Hf4InGaC2 (P-3m1)

Hf4InGaC2 was derived from Hf2GaC (R-3m) by making a 3 + 3 superlattice of Ga and In (0001) planes (on the ordered crystal's own axes).

We optimised the atoms and lattice with plane-wave r2SCAN, keeping the symmetry. For comparison we relaxed it with the machine-learned potential PET-MAD-S 1.6.

Computing times, on virtual CPUs of a shared AMD EPYC server
Method | k-points | One run
r2SCAN | 11×11×1 | 97 s on 2 CPUs
r2SCAN+SOC | 11×11×1 | 4.2 min on 8 CPUs
PET-MAD-S 1.6 | n/a | under 1 s on 1 CPU
One run is the wall time to compute the 24-atom cell from scratch, at fixed geometry with those k-points, plus any analysis of its bands, orbitals and charges, which differs between methods.

The formation energy's elemental references include diamond-cubic C. The density of states is a broadened average over interpolated bands, and can be 20% or more from the value at the Fermi level itself.

Trigonal, P-3m1 (No. 164), with a = 3.297 Å, c = 42.946 Å
C 2d (1/3, 2/3, 0.0862), 2d (2/3, 1/3, 0.4196), 2c (0, 0, 0.2586)
In 2d (2/3, 1/3, 0.1725), 1a (0, 0, 0)
Ga 2d (1/3, 2/3, 0.3392), 1b (0, 0, 1/2)
Hf 2d (2/3, 1/3, 0.0578), 2d (1/3, 2/3, 0.4487), 2d (2/3, 1/3, 0.2877), 2d (1/3, 2/3, 0.2302), 2c (0, 0, 0.1148), 2c (0, 0, 0.3907)

Method | Formation energy (eV/atom) | Volume per atom (Å³) | Bulk modulus (GPa) | Density of states within 0.4 eV of E_F (states/eV per atom)
r2SCAN | −0.833 | 16.84 | n/a | 0.26
PET-MAD-S 1.6 | −0.840 | 16.80 | 122 | n/a

It has no band gap in r2SCAN, and the states at the Fermi level are mainly Hf d.

At 0 K, PET-MAD-S 1.6 finds no imaginary vibration at the zone centre.